Relaxed structures: Fe4Co3Pd

One point defect at a time was put into Fe4Co3Pd: Fe vacancy; Co vacancy. The perfect cell has 32 atoms. Its lattice was held, and the atoms relaxed.

A neutral Fe vacancy in Fe4Co3Pd (Im-3m), 32-atom cell, spin-polarized, relaxed in PBEsol:
{"group": "R-3m", "cell": {"a": 8.082, "c": 19.797}, "sites": [["Co", "18h", 0.0023, 0.5012, 0.6254], ["Co", "18h", 0.0034, 0.5017, 0.875], ["Fe", "3a", 0, 0, 0], ["Fe", "6c", 0, 0, 0.2581], ["Fe", "9d", 0, 0.5, 0.5], ["Fe", "9e", 0, 0.5, 0], ["Fe", "18h", 0.0036, 0.5018, 0.7493], ["Pd", "6c", 0, 0, 0.1295], ["Pd", "6c", 0, 0, 0.391]]}

A neutral Co vacancy in Fe4Co3Pd (Im-3m), 32-atom cell, spin-polarized, relaxed in PBEsol:
{"group": "I4/mmm", "cell": {"a": 8.082, "c": 11.43}, "sites": [["Co", "2b", 0, 0, 0.5], ["Co", "4d", 0, 0.5, 0.25], ["Co", "8f", 0.25, 0.25, 0.25], ["Co", "8h", 0.2458, 0.2458, 0.5], ["Fe", "16n", 0, 0.2388, 0.1188], ["Fe", "16n", 0, 0.2536, 0.3735], ["Pd", "4c", 0, 0.5, 0], ["Pd", "4e", 0, 0, 0.2565]]}
